Computed properties of HfZrBr8 (P2)

This crystal was modelled from HfZrCl8 (P2; itself made from HfCl4 by substitution) by replacing Cl by Br.

How was it computed?
The geometry is from PBE+D3(BJ) (VASP, 450 eV cutoff) under symmetry constraints. Single-point runs followed with the hybrid PBE0 (VASP). Values from the machine-learned potential MACE-MPA-0+D3(BJ) follow a separate relaxation.

Computing times, on virtual CPUs of a shared server
Method | k-points | One run
PBE+D3(BJ) (VASP) | 4×3×4 | not given
r2SCAN (GPAW) | 4×3×4 | 6.4 min on 4 CPUs
PBE0 (VASP) | 2×2×2 | not given
MACE-MPA-0+D3(BJ) | n/a | under 1 s on 1 CPU
One run is the wall time to compute the 10-atom cell from scratch, at fixed geometry with those k-points, plus any analysis of its bands, orbitals and charges, which differs between methods.

The formation energy's elemental references include the Br2 molecule.

Where are the atoms?
The crystal is monoclinic (P2). Its primitive cell in extended XYZ format, in Å:
10
Lattice="6.5206 0 0.001 0 7.7968 0 -2.1146 0 6.3315" pbc="T T T"
Br 1.116 4.76 1.687
Br 3.29 4.76 4.646
Br 4.488 6.752 1.529
Br -0.082 6.752 4.803
Br 3.188 1.056 4.773
Br 1.218 1.056 1.559
Br 4.352 3.019 1.692
Br 0.054 3.019 4.641
Zr -1.057 5.161 3.166
Hf 2.203 2.65 3.166

Hf has 6 Br at 2.47 to 2.80 Å; Zr has 6 Br at 2.48 to 2.83 Å.

What does the calculation predict?
Property | PBE+D3(BJ) | PBE0 | MACE-MPA-0+D3(BJ)
Band gap (eV) | 2.78 | 4.62 | n/a
Formation energy (eV/atom) | −1.640 | n/a | −1.724
Volume per atom (Å³) | 32.19 | n/a | 32.00
Bulk modulus (GPa) | n/a | n/a | 11

In PBE+D3(BJ) the gap is nearly direct; the valence edge is mainly Br p; the conduction edge is mainly Zr d.

What is known of its stability?
At 0 K, MACE-MPA-0+D3(BJ) finds no imaginary vibration in a supercell of 80 atoms.